Crystal record: MnInO3 (Cm)

This crystal was modelled from CuInO3 (R3m) by replacing Cu by Mn.

How was it computed?
The geometry is from PBEsol (VASP, 520 eV cutoff) under symmetry constraints. Single-point runs followed with r2SCAN (VASP). Values from the machine-learned potential PET-OMat-S follow a separate relaxation.

Computing times, on virtual CPUs of a shared server
Method | k-points | One run
PBEsol (VASP) | 10×6×6 | 2.5 min on 8 CPUs
r2SCAN (VASP) | 10×6×6 | 9.2 min on 8 CPUs
HSE06 (VASP) | 5×3×3 | 16 min on 16 CPUs
PET-OMat-S | n/a | under 1 s on 1 CPU
One run is the wall time to compute the 10-atom cell from scratch, at fixed geometry with those k-points, plus any analysis of its bands, orbitals and charges, which differs between methods.

The relaxed crystal lies within 0.1 Å of the higher symmetry R3m. In a test of crystals so near a higher symmetry, about one in twenty had stopped over 1 meV per atom short of its minimum. The density of states is a broadened average over interpolated bands, and can be 20% or more from the value at the Fermi level itself. The formation energy's elemental references include antiferromagnetic fcc Mn. Bulk MnInO3 was computed with one antiparallel order, which can lower its symmetry. At its relaxed geometry under PBEsol, the parallel order ends about 105 meV per magnetic atom higher, and no other order was tried. The k-mesh alone can make changes of about 3% in the density of states, so its trend here is hardly resolved.

What does the calculation predict?
Property | Method and value
Band gap (eV) | PBEsol gives 0.00, r2SCAN gives 0.12
Formation energy (eV/atom) | PBEsol gives −1.688
Volume per atom (Å³) | PBEsol gives 11.45, PET-OMat-S gives 12.19
Density of states within 0.4 eV of E_F (states/eV per atom) | PBEsol gives 0.13

It has no band gap in PBEsol, and the states at the Fermi level are mainly Mn d and O p.

What has been measured?
A sample of this composition has been made, with a cell that fits P63cm (Yu et al., 2013).

What is known of its stability?
At 0 K, PET-OMat-S finds it unstable against strain.

Where are the atoms?
The crystal is monoclinic, Cm (No. 8), with a = 5.734 Å, b = 3.369 Å, c = 6.227 Å, β = 107.9°. Its sites are O 2a (0.110, 0, 0.334), 2a (0.895, 0, 0.686), 2a (0.338, 0, 0.015); Mn 2a (0.006, 0, 0.009); In 2a (0.501, 0, 0.505).